Relaxed structures: Al4C3

Shear strain was applied to Al4C3 between [0001] and [11-20]. The strain is the decrease of the right angle between them, in hundredths of a radian. Only the atoms relaxed in the strained cells.

Al4C3 (R-3m), relaxed in HSE06 (VASP):
{"group": "R-3m", "cell": {"a": 3.331, "c": 24.94}, "sites": [["Al", "6c", 0, 0, 0.13], ["Al", "6c", 0, 0, 0.2935], ["C", "3a", 0, 0, 0], ["C", "6c", 0, 0, 0.2168]]}

Al4C3 (R-3m), relaxed in LDA (VASP):
{"group": "R-3m", "cell": {"a": 3.319, "c": 24.831}, "sites": [["Al", "6c", 0, 0, 0.13], ["Al", "6c", 0, 0, 0.2936], ["C", "3a", 0, 0, 0], ["C", "6c", 0, 0, 0.2167]]}

Al4C3 (R-3m), relaxed in SOGGA (VASP):
{"group": "R-3m", "cell": {"a": 3.335, "c": 24.948}, "sites": [["Al", "6c", 0, 0, 0.1299], ["Al", "6c", 0, 0, 0.2935], ["C", "3a", 0, 0, 0], ["C", "6c", 0, 0, 0.2166]]}

Al4C3 (R-3m), relaxed in r2SCAN+rVV10 (VASP):
{"group": "R-3m", "cell": {"a": 3.33, "c": 24.897}, "sites": [["Al", "6c", 0, 0, 0.1302], ["Al", "6c", 0, 0, 0.2935], ["C", "3a", 0, 0, 0], ["C", "6c", 0, 0, 0.2167]]}

Al4C3 (R-3m), +1.12% shear strain between [0001] and [11-20], relaxed in HSE06 (VASP):
{"group": "P-1", "cell": {"a": 3.331, "b": 3.331, "c": 8.515, "alpha": 89.69, "beta": 79.04, "gamma": 60.0}, "sites": [["Al", "2i", 0.2618, 0.8683, 0.6099], ["Al", "2i", 0.4127, 0.2937, 0.8805], ["C", "1a", 0, 0, 0], ["C", "2i", 0.4312, 0.7856, 0.3495]]}

Al4C3 (R-3m), +1.12% shear strain between [0001] and [11-20], relaxed in PBEsol (Quantum ESPRESSO):
{"group": "P-1", "cell": {"a": 3.337, "b": 3.337, "c": 8.529, "alpha": 89.69, "beta": 79.04, "gamma": 60.0}, "sites": [["Al", "2i", 0.2616, 0.8683, 0.6102], ["Al", "2i", 0.4126, 0.2939, 0.8805], ["C", "1a", 0, 0, 0], ["C", "2i", 0.4308, 0.7859, 0.35]]}

Al4C3 (R-3m), +1.12% shear strain between [0001] and [11-20], relaxed in r2SCAN (VASP):
{"group": "P-1", "cell": {"a": 3.334, "b": 3.334, "c": 8.51, "alpha": 89.69, "beta": 79.02, "gamma": 60.0}, "sites": [["Al", "2i", 0.2621, 0.868, 0.6094], ["Al", "2i", 0.4128, 0.2937, 0.8805], ["C", "1a", 0, 0, 0], ["C", "2i", 0.4309, 0.7859, 0.3498]]}

Al4C3 (R-3m), +1.12% shear strain between [0001] and [11-20], relaxed in LDA (VASP):
{"group": "P-1", "cell": {"a": 3.319, "b": 3.319, "c": 8.478, "alpha": 89.69, "beta": 79.03, "gamma": 60.0}, "sites": [["Al", "2i", 0.2618, 0.8682, 0.6099], ["Al", "2i", 0.4124, 0.294, 0.8807], ["C", "1a", 0, 0, 0], ["C", "2i", 0.4308, 0.7859, 0.35]]}

Al4C3 (R-3m), +1.12% shear strain between [0001] and [11-20], relaxed in SOGGA (VASP):
{"group": "P-1", "cell": {"a": 3.335, "b": 3.335, "c": 8.518, "alpha": 89.69, "beta": 79.03, "gamma": 60.0}, "sites": [["Al", "2i", 0.2616, 0.8683, 0.6102], ["Al", "2i", 0.4125, 0.294, 0.8804], ["C", "1a", 0, 0, 0], ["C", "2i", 0.4306, 0.786, 0.3503]]}

Al4C3 (R-3m), +1.12% shear strain between [0001] and [11-20], relaxed in r2SCAN+rVV10 (VASP):
{"group": "P-1", "cell": {"a": 3.331, "b": 3.331, "c": 8.501, "alpha": 89.69, "beta": 79.02, "gamma": 60.0}, "sites": [["Al", "2i", 0.2622, 0.8678, 0.6095], ["Al", "2i", 0.4127, 0.2937, 0.8805], ["C", "1a", 0, 0, 0], ["C", "2i", 0.4308, 0.7861, 0.3499]]}

Al4C3 (R-3m), +2.25% shear strain between [0001] and [11-20], relaxed in HSE06 (VASP):
{"group": "P-1", "cell": {"a": 3.331, "b": 3.331, "c": 8.497, "alpha": 89.37, "beta": 79.34, "gamma": 60.0}, "sites": [["Al", "2i", 0.2635, 0.8666, 0.6099], ["Al", "2i", 0.4124, 0.2939, 0.8805], ["C", "1a", 0, 0, 0], ["C", "2i", 0.4288, 0.7881, 0.3495]]}

Al4C3 (R-3m), +2.25% shear strain between [0001] and [11-20], relaxed in PBEsol (Quantum ESPRESSO):
{"group": "P-1", "cell": {"a": 3.337, "b": 3.337, "c": 8.511, "alpha": 89.37, "beta": 79.34, "gamma": 60.0}, "sites": [["Al", "2i", 0.2634, 0.8666, 0.6102], ["Al", "2i", 0.4121, 0.2942, 0.8805], ["C", "1a", 0, 0, 0], ["C", "2i", 0.4283, 0.7884, 0.35]]}

Al4C3 (R-3m), +2.25% shear strain between [0001] and [11-20], relaxed in r2SCAN (VASP):
{"group": "P-1", "cell": {"a": 3.334, "b": 3.334, "c": 8.492, "alpha": 89.37, "beta": 79.32, "gamma": 60.0}, "sites": [["Al", "2i", 0.2639, 0.8663, 0.6094], ["Al", "2i", 0.4125, 0.2938, 0.8805], ["C", "1a", 0, 0, 0], ["C", "2i", 0.4285, 0.7883, 0.3498]]}

Al4C3 (R-3m), +2.25% shear strain between [0001] and [11-20], relaxed in LDA (VASP):
{"group": "P-1", "cell": {"a": 3.319, "b": 3.319, "c": 8.46, "alpha": 89.37, "beta": 79.33, "gamma": 60.0}, "sites": [["Al", "2i", 0.2636, 0.8665, 0.6098], ["Al", "2i", 0.4119, 0.2944, 0.8806], ["C", "1a", 0, 0, 0], ["C", "2i", 0.4283, 0.7884, 0.35]]}

Al4C3 (R-3m), +2.25% shear strain between [0001] and [11-20], relaxed in SOGGA (VASP):
{"group": "P-1", "cell": {"a": 3.335, "b": 3.335, "c": 8.5, "alpha": 89.37, "beta": 79.33, "gamma": 60.0}, "sites": [["Al", "2i", 0.2635, 0.8665, 0.6101], ["Al", "2i", 0.4119, 0.2945, 0.8804], ["C", "1a", 0, 0, 0], ["C", "2i", 0.428, 0.7886, 0.3502]]}

Al4C3 (R-3m), +2.25% shear strain between [0001] and [11-20], relaxed in r2SCAN+rVV10 (VASP):
{"group": "P-1", "cell": {"a": 3.331, "b": 3.331, "c": 8.483, "alpha": 89.37, "beta": 79.32, "gamma": 60.0}, "sites": [["Al", "2i", 0.2639, 0.8662, 0.6095], ["Al", "2i", 0.4124, 0.294, 0.8805], ["C", "1a", 0, 0, 0], ["C", "2i", 0.4284, 0.7885, 0.3499]]}

Al4C3 (R-3m), +3.38% shear strain between [0001] and [11-20], relaxed in HSE06 (VASP):
{"group": "P-1", "cell": {"a": 3.331, "b": 3.331, "c": 8.479, "alpha": 89.05, "beta": 79.64, "gamma": 60.01}, "sites": [["Al", "2i", 0.2653, 0.8649, 0.6098], ["Al", "2i", 0.412, 0.2941, 0.8805], ["C", "1a", 0, 0, 0], ["C", "2i", 0.4263, 0.7907, 0.3495]]}

Al4C3 (R-3m), +3.38% shear strain between [0001] and [11-20], relaxed in PBEsol (Quantum ESPRESSO):
{"group": "P-1", "cell": {"a": 3.337, "b": 3.337, "c": 8.494, "alpha": 89.05, "beta": 79.64, "gamma": 60.01}, "sites": [["Al", "2i", 0.2652, 0.8649, 0.6101], ["Al", "2i", 0.4116, 0.2945, 0.8804], ["C", "1a", 0, 0, 0], ["C", "2i", 0.4257, 0.791, 0.35]]}

Al4C3 (R-3m), +3.38% shear strain between [0001] and [11-20], relaxed in r2SCAN (VASP):
{"group": "P-1", "cell": {"a": 3.335, "b": 3.335, "c": 8.474, "alpha": 89.05, "beta": 79.62, "gamma": 60.01}, "sites": [["Al", "2i", 0.2656, 0.8647, 0.6094], ["Al", "2i", 0.4122, 0.294, 0.8804], ["C", "1a", 0, 0, 0], ["C", "2i", 0.4261, 0.7908, 0.3498]]}

Al4C3 (R-3m), +3.38% shear strain between [0001] and [11-20], relaxed in LDA (VASP):
{"group": "P-1", "cell": {"a": 3.319, "b": 3.319, "c": 8.442, "alpha": 89.05, "beta": 79.63, "gamma": 60.01}, "sites": [["Al", "2i", 0.2654, 0.8648, 0.6098], ["Al", "2i", 0.4114, 0.2947, 0.8806], ["C", "1a", 0, 0, 0], ["C", "2i", 0.4258, 0.791, 0.35]]}

Al4C3 (R-3m), +3.38% shear strain between [0001] and [11-20], relaxed in SOGGA (VASP):
{"group": "P-1", "cell": {"a": 3.335, "b": 3.335, "c": 8.482, "alpha": 89.05, "beta": 79.63, "gamma": 60.01}, "sites": [["Al", "2i", 0.2653, 0.8648, 0.6101], ["Al", "2i", 0.4112, 0.2949, 0.8804], ["C", "1a", 0, 0, 0], ["C", "2i", 0.4254, 0.7912, 0.3502]]}

Al4C3 (R-3m), +3.38% shear strain between [0001] and [11-20], relaxed in r2SCAN+rVV10 (VASP):
{"group": "P-1", "cell": {"a": 3.331, "b": 3.331, "c": 8.465, "alpha": 89.05, "beta": 79.62, "gamma": 60.01}, "sites": [["Al", "2i", 0.2657, 0.8645, 0.6095], ["Al", "2i", 0.412, 0.2941, 0.8805], ["C", "1a", 0, 0, 0], ["C", "2i", 0.4259, 0.7909, 0.3498]]}
